Relaxed structures: Mg2Pb

In Mg2Pb, every Pb atom was replaced by Si, Ge or Sb. Each began in the structure of Mg2Pb, and the atoms and the lattice relaxed within its symmetry.

Mg2Pb (Fm-3m), relaxed in revPBE+D3(BJ) (Quantum ESPRESSO):
{"group": "Fm-3m", "cell": {"a": 6.751}, "sites": [["Mg", "8c", 0.25, 0.25, 0.25], ["Pb", "4a", 0, 0, 0]]}

Mg2Si (Fm-3m), relaxed in revPBE+D3(BJ) (Quantum ESPRESSO):
{"group": "Fm-3m", "cell": {"a": 6.223}, "sites": [["Mg", "8c", 0.25, 0.25, 0.25], ["Si", "4a", 0, 0, 0]]}

Mg2Ge (Fm-3m), relaxed in revPBE+D3(BJ) (Quantum ESPRESSO):
{"group": "Fm-3m", "cell": {"a": 6.282}, "sites": [["Ge", "4a", 0, 0, 0], ["Mg", "8c", 0.25, 0.25, 0.25]]}

Mg2Sb (Fm-3m), unstable to distortion according to a learned potential, relaxed in revPBE+D3(BJ) (Quantum ESPRESSO):
{"group": "Fm-3m", "cell": {"a": 6.731}, "sites": [["Mg", "8c", 0.25, 0.25, 0.25], ["Sb", "4a", 0, 0, 0]]}

Mg2Sb (Fm-3m), held on the lattice of Mg2Pb, relaxed in PBEsol (VASP):
{"group": "Fm-3m", "cell": {"a": 6.827}, "sites": [["Mg", "8c", 0.25, 0.25, 0.25], ["Sb", "4a", 0, 0, 0]]}

Mg2Sb (Fm-3m), held on the lattice of Mg2Pb, relaxed in revPBE+D3(BJ) (Quantum ESPRESSO):
{"group": "Fm-3m", "cell": {"a": 6.751}, "sites": [["Mg", "8c", 0.25, 0.25, 0.25], ["Sb", "4a", 0, 0, 0]]}
